Relaxed structures: W2Mo2S3Se5

Biaxial strain was applied to W2Mo2S3Se5 in the (001) plane. Positive strain is tensile. Indices refer to the conventional cell of the ordered crystal (Pm). The atoms and the rest of the lattice relaxed, so that the only stress is the imposed one.

W2Mo2S3Se5 (Pm), -2.4% biaxial strain in the (001) plane, relaxed in PBE+D3(BJ) (VASP):
{"group": "Pm", "cell": {"a": 5.454, "b": 3.154, "c": 12.684, "beta": 90.43}, "sites": [["Mo", "1b", 0.3379, 0.5, 0.7509], ["Mo", "1b", 0.6595, 0.5, 0.2468], ["S", "1a", 0.1698, 0, 0.6288], ["S", "1b", 0.3265, 0.5, 0.1237], ["S", "1b", 0.6735, 0.5, 0.8732], ["Se", "1a", 0.1768, 0, 0.8892], ["Se", "1a", 0.8235, 0, 0.1099], ["Se", "1a", 0.8307, 0, 0.3821], ["Se", "1b", 0.3292, 0.5, 0.3843], ["Se", "1b", 0.6697, 0.5, 0.6137], ["W", "1a", 0.1626, 0, 0.2459], ["W", "1a", 0.8402, 0, 0.7514]]}

W2Mo2S3Se5 (Pm), -1.2% biaxial strain in the (001) plane, relaxed in PBE+D3(BJ) (VASP):
{"group": "Pm", "cell": {"a": 5.522, "b": 3.192, "c": 12.625, "beta": 90.41}, "sites": [["Mo", "1b", 0.338, 0.5, 0.7509], ["Mo", "1b", 0.6591, 0.5, 0.2468], ["S", "1a", 0.1699, 0, 0.6293], ["S", "1b", 0.3262, 0.5, 0.1243], ["S", "1b", 0.6737, 0.5, 0.8726], ["Se", "1a", 0.1767, 0, 0.8886], ["Se", "1a", 0.8237, 0, 0.1106], ["Se", "1a", 0.8305, 0, 0.3815], ["Se", "1b", 0.3288, 0.5, 0.3839], ["Se", "1b", 0.6702, 0.5, 0.6142], ["W", "1a", 0.1627, 0, 0.246], ["W", "1a", 0.8405, 0, 0.7513]]}

W2Mo2S3Se5 (Pm), +1.2% biaxial strain in the (001) plane, relaxed in PBE+D3(BJ) (VASP):
{"group": "Pm", "cell": {"a": 5.656, "b": 3.27, "c": 12.512, "beta": 90.41}, "sites": [["Mo", "1b", 0.3376, 0.5, 0.7509], ["Mo", "1b", 0.6587, 0.5, 0.2469], ["S", "1a", 0.1692, 0, 0.6304], ["S", "1b", 0.3261, 0.5, 0.1253], ["S", "1b", 0.6738, 0.5, 0.8714], ["Se", "1a", 0.176, 0, 0.8877], ["Se", "1a", 0.8244, 0, 0.1119], ["Se", "1a", 0.831, 0, 0.3802], ["Se", "1b", 0.3286, 0.5, 0.383], ["Se", "1b", 0.6705, 0.5, 0.6151], ["W", "1a", 0.1635, 0, 0.246], ["W", "1a", 0.8403, 0, 0.7513]]}

W2Mo2S3Se5 (Pm), +2.4% biaxial strain in the (001) plane, relaxed in PBE+D3(BJ) (VASP):
{"group": "Pm", "cell": {"a": 5.723, "b": 3.309, "c": 12.457, "beta": 90.41}, "sites": [["Mo", "1b", 0.3379, 0.5, 0.7508], ["Mo", "1b", 0.658, 0.5, 0.2469], ["S", "1a", 0.1693, 0, 0.6309], ["S", "1b", 0.3255, 0.5, 0.1258], ["S", "1b", 0.6743, 0.5, 0.8708], ["Se", "1a", 0.1762, 0, 0.8872], ["Se", "1a", 0.8244, 0, 0.1125], ["Se", "1a", 0.8308, 0, 0.3796], ["Se", "1b", 0.328, 0.5, 0.3826], ["Se", "1b", 0.6712, 0.5, 0.6155], ["W", "1a", 0.1635, 0, 0.2461], ["W", "1a", 0.8408, 0, 0.7513]]}

W2Mo2S3Se5 (Pm), +2.4% biaxial strain in the (001) plane, other dimensions held, relaxed in PBE+D3(BJ) (VASP):
{"group": "Pm", "cell": {"a": 5.723, "b": 3.309, "c": 12.568, "beta": 90.42}, "sites": [["Mo", "1b", 0.3382, 0.5, 0.7509], ["Mo", "1b", 0.6579, 0.5, 0.2469], ["S", "1a", 0.1696, 0, 0.6319], ["S", "1b", 0.3252, 0.5, 0.1269], ["S", "1b", 0.6747, 0.5, 0.8698], ["Se", "1a", 0.1763, 0, 0.8861], ["Se", "1a", 0.8243, 0, 0.1135], ["Se", "1a", 0.8305, 0, 0.3786], ["Se", "1b", 0.328, 0.5, 0.3816], ["Se", "1b", 0.6713, 0.5, 0.6165], ["W", "1a", 0.1632, 0, 0.2462], ["W", "1a", 0.841, 0, 0.7512]]}
